Cd2Mg3Zn5Te10 (Pm)

Cd2Mg3Zn5Te10 was built from CdZn4Te5 (R3m; itself made from CdZn4Se5 by substitution) by replacing 37.5% of the Zn by Mg in an ordered pattern.

VASP relaxed the cell in PBEsol, with PBE PAW potentials (Mg, Zn, Cd, Te), a 450 eV cutoff, Gaussian smearing of 0.02 eV. That geometry also served for the hybrid HSE06 (VASP).

Computing times, on virtual CPUs of a shared server
Method | k-points | One run
PBEsol (VASP) | 5×3×1 | 4.3 min on 2 CPUs
HSE06 (VASP) | 3×2×1 | 7.3 min on 4 CPUs
One run is the wall time to compute the 20-atom cell from scratch, at fixed geometry with those k-points, plus any analysis of its bands, orbitals and charges, which differs between methods.

Spin-orbit coupling is left out of the properties listed below, though the crystal holds Te.

The crystal is monoclinic (Pm). Its primitive cell in extended XYZ format, in Å:
20
Lattice="4.4223 0 0 0 -7.6909 0.0174 0 2.6049 -18.105" pbc="T T T"
Zn 2.211 -6.428 -3.691
Zn 2.211 -1.246 -7.312
Zn 0 0.007 -10.804
Zn 2.211 -3.779 -10.838
Zn 4.422 -2.53 -14.325
Mg 0 -2.554 -3.703
Mg 4.422 -5.116 -7.302
Mg 2.211 1.317 -14.367
Cd 0 -7.65 -0.023
Cd 2.211 -1.288 -18.094
Te 0 0.089 -2.833
Te 2.211 -3.951 -2.79
Te 2.211 -6.478 -6.328
Te 4.422 -2.46 -6.481
Te 0 -5.097 -10.081
Te 2.211 -1.243 -9.947
Te 4.422 -0.059 -13.432
Te 2.211 -3.724 -13.475
Te 2.211 1.314 -17.136
Te 4.422 -2.528 -16.958

Method | Band gap (eV) | Formation energy (eV/atom) | Volume per atom (Å³)
PBEsol | 1.12 | −0.503 | 30.78
HSE06 | 2.09 | n/a | n/a

In PBEsol the gap is direct in this ordered cell; the valence edge is mainly Te p; the conduction edge is mainly Zn s and Te s.

At 0 K, the machine-learned potential PET-OMat-S finds no imaginary vibration in a supercell of 40 atoms. Its PBEsol energy of mixing from CdZn4Te5 and CdMg4Te5 in the Cm structure is +10 meV/atom.